Relaxed structures: MgS2

Films of MgS2 with (001) faces were cut to different thicknesses. Each has the bulk's composition, and bare surfaces. The in-plane lattice was held at the bulk's, and all atoms relaxed.

The (001) surface of MgS2 (Pa-3), 6.1 Å film, relaxed in HSE06 (VASP):
12
Lattice="6.0912 0 0 0 6.0912 0 0 0 17.237" pbc="T T F"
S 5.467 2.38 6.421
S 3.67 5.425 6.421
Mg 5.937 0.055 7.318
Mg 3.2 3.101 7.318
S 2.427 0.611 7.505
S 0.619 3.656 7.505
S 5.473 0.611 9.732
S 3.664 3.656 9.732
Mg 2.891 0.055 9.919
Mg 0.154 3.101 9.919
S 2.422 2.38 10.816
S 0.624 5.425 10.816

The (001) surface of MgS2 (Pa-3), 6.1 Å film, relaxed in PBEsol (GPAW):
12
Lattice="6.0656 0 0 0 6.0656 0 0 0 17.237" pbc="T T F"
S 5.443 2.364 6.405
S 3.656 5.397 6.405
Mg 5.91 0.051 7.318
Mg 3.189 3.084 7.318
S 2.404 0.618 7.513
S 0.629 3.651 7.513
S 5.437 0.618 9.724
S 3.662 3.651 9.724
Mg 2.877 0.051 9.919
Mg 0.156 3.084 9.919
S 2.41 2.364 10.832
S 0.623 5.397 10.832

The (001) surface of MgS2 (Pa-3), 6.1 Å film, relaxed in r2SCAN (VASP):
12
Lattice="6.0955 0 0 0 6.0955 0 0 0 17.237" pbc="T T F"
S 5.465 2.376 6.42
S 3.679 5.423 6.42
Mg 5.945 0.055 7.317
Mg 3.198 3.103 7.317
S 2.425 0.617 7.507
S 0.622 3.665 7.507
S 5.473 0.617 9.73
S 3.67 3.665 9.73
Mg 2.898 0.055 9.92
Mg 0.15 3.103 9.92
S 2.417 2.376 10.817
S 0.631 5.423 10.817

The (001) surface of MgS2 (Pa-3), 9.1 Å film, relaxed in HSE06 (VASP):
18
Lattice="6.0912 0 0 0 6.0912 0 0 0 20.2685" pbc="T T F"
S 5.48 2.338 6.408
S 3.657 5.384 6.408
Mg 3.148 3.021 7.206
Mg 5.989 6.067 7.206
S 2.456 0.534 7.579
S 0.59 3.58 7.579
S 5.479 0.61 9.568
S 3.658 3.655 9.568
Mg 3.046 0 10.134
Mg 0 3.046 10.134
S 2.433 2.436 10.701
S 0.613 5.481 10.701
S 5.502 2.511 12.689
S 3.635 5.557 12.689
Mg 0.102 0.024 13.063
Mg 2.943 3.07 13.063
S 2.435 0.707 13.86
S 0.611 3.753 13.86

The (001) surface of MgS2 (Pa-3), 9.1 Å film, relaxed in PBEsol (GPAW):
18
Lattice="6.0656 0 0 0 6.0656 0 0 0 20.2685" pbc="T T F"
S 5.456 2.313 6.404
S 3.642 5.346 6.404
Mg 3.133 2.991 7.21
Mg 5.965 6.024 7.21
S 2.435 0.529 7.6
S 0.598 3.562 7.6
S 5.446 0.617 9.556
S 3.653 3.65 9.556
Mg 3.033 0 10.134
Mg 0 3.033 10.134
S 2.413 2.416 10.712
S 0.62 5.449 10.712
S 5.468 2.504 12.668
S 3.631 5.537 12.668
Mg 0.1 0.041 13.058
Mg 2.932 3.074 13.058
S 2.423 0.72 13.864
S 0.61 3.753 13.864

The (001) surface of MgS2 (Pa-3), 9.1 Å film, relaxed in r2SCAN (VASP):
18
Lattice="6.0955 0 0 0 6.0955 0 0 0 20.2685" pbc="T T F"
S 5.479 2.333 6.406
S 3.665 5.38 6.406
Mg 3.147 3.021 7.204
Mg 5.996 6.069 7.204
S 2.453 0.539 7.579
S 0.594 3.586 7.579
S 5.479 0.614 9.562
S 3.664 3.662 9.562
Mg 3.048 0 10.134
Mg 0 3.048 10.134
S 2.431 2.433 10.707
S 0.617 5.481 10.707
S 5.501 2.509 12.69
S 3.642 5.557 12.69
Mg 0.1 0.026 13.064
Mg 2.948 3.074 13.064
S 2.431 0.715 13.863
S 0.617 3.763 13.863

The (001) surface of MgS2 (Pa-3), 15.2 Å film, relaxed in HSE06 (VASP):
30
Lattice="6.0912 0 0 0 6.0912 0 0 0 26.3316" pbc="T T F"
S 5.478 2.331 6.398
S 3.659 5.377 6.398
Mg 3.155 3.019 7.207
Mg 5.982 6.064 7.207
S 2.448 0.534 7.551
S 0.597 3.579 7.551
S 5.478 0.606 9.567
S 3.659 3.652 9.567
Mg 3.014 0.012 10.074
Mg 0.031 3.058 10.074
S 2.445 2.443 10.727
S 0.6 5.488 10.727
S 5.503 2.452 12.555
S 3.634 5.498 12.555
Mg 0 0 13.166
Mg 3.046 3.046 13.166
S 2.457 0.594 13.777
S 0.589 3.639 13.777
S 5.491 0.603 15.605
S 3.646 3.648 15.605
Mg 6.06 3.033 16.257
Mg 3.077 6.079 16.257
S 2.433 2.439 16.765
S 0.613 5.485 16.765
S 5.494 2.512 18.78
S 3.643 5.558 18.78
Mg 0.109 0.027 19.124
Mg 2.936 3.073 19.124
S 2.433 0.714 19.934
S 0.613 3.76 19.934

The (001) surface of MgS2 (Pa-3), 15.2 Å film, relaxed in PBEsol (GPAW):
30
Lattice="6.0656 0 0 0 6.0656 0 0 0 26.3316" pbc="T T F"
S 5.453 2.311 6.402
S 3.645 5.344 6.402
Mg 3.141 2.995 7.222
Mg 5.957 6.027 7.222
S 2.426 0.534 7.579
S 0.607 3.567 7.579
S 5.445 0.616 9.57
S 3.654 3.649 9.57
Mg 3 0.015 10.085
Mg 0.032 3.048 10.085
S 2.425 2.425 10.747
S 0.608 5.458 10.747
S 5.472 2.433 12.544
S 3.627 5.466 12.544
Mg 0 0 13.166
Mg 3.033 3.033 13.166
S 2.439 0.6 13.787
S 0.594 3.633 13.787
S 5.458 0.608 15.585
S 3.64 3.641 15.585
Mg 6.033 3.018 16.246
Mg 3.065 6.051 16.246
S 2.412 2.417 16.762
S 0.621 5.449 16.762
S 5.459 2.499 18.753
S 3.639 5.532 18.753
Mg 0.109 0.038 19.109
Mg 2.924 3.071 19.109
S 2.421 0.722 19.929
S 0.612 3.755 19.929

The (001) surface of MgS2 (Pa-3), 15.2 Å film, relaxed in r2SCAN (VASP):
30
Lattice="6.0955 0 0 0 6.0955 0 0 0 26.3316" pbc="T T F"
S 5.477 2.326 6.388
S 3.667 5.374 6.388
Mg 3.154 3.019 7.199
Mg 5.989 6.066 7.199
S 2.446 0.538 7.545
S 0.602 3.585 7.545
S 5.479 0.61 9.556
S 3.664 3.658 9.556
Mg 3.017 0.012 10.071
Mg 0.031 3.06 10.071
S 2.443 2.441 10.727
S 0.605 5.488 10.727
S 5.503 2.45 12.55
S 3.64 5.498 12.55
Mg 0 0 13.166
Mg 3.048 3.048 13.166
S 2.455 0.598 13.781
S 0.593 3.646 13.781
S 5.491 0.607 15.605
S 3.652 3.655 15.605
Mg 6.065 3.036 16.26
Mg 3.078 6.083 16.26
S 2.431 2.438 16.775
S 0.616 5.485 16.775
S 5.494 2.51 18.787
S 3.65 5.558 18.787
Mg 0.106 0.029 19.133
Mg 2.942 3.077 19.133
S 2.429 0.722 19.943
S 0.619 3.77 19.943
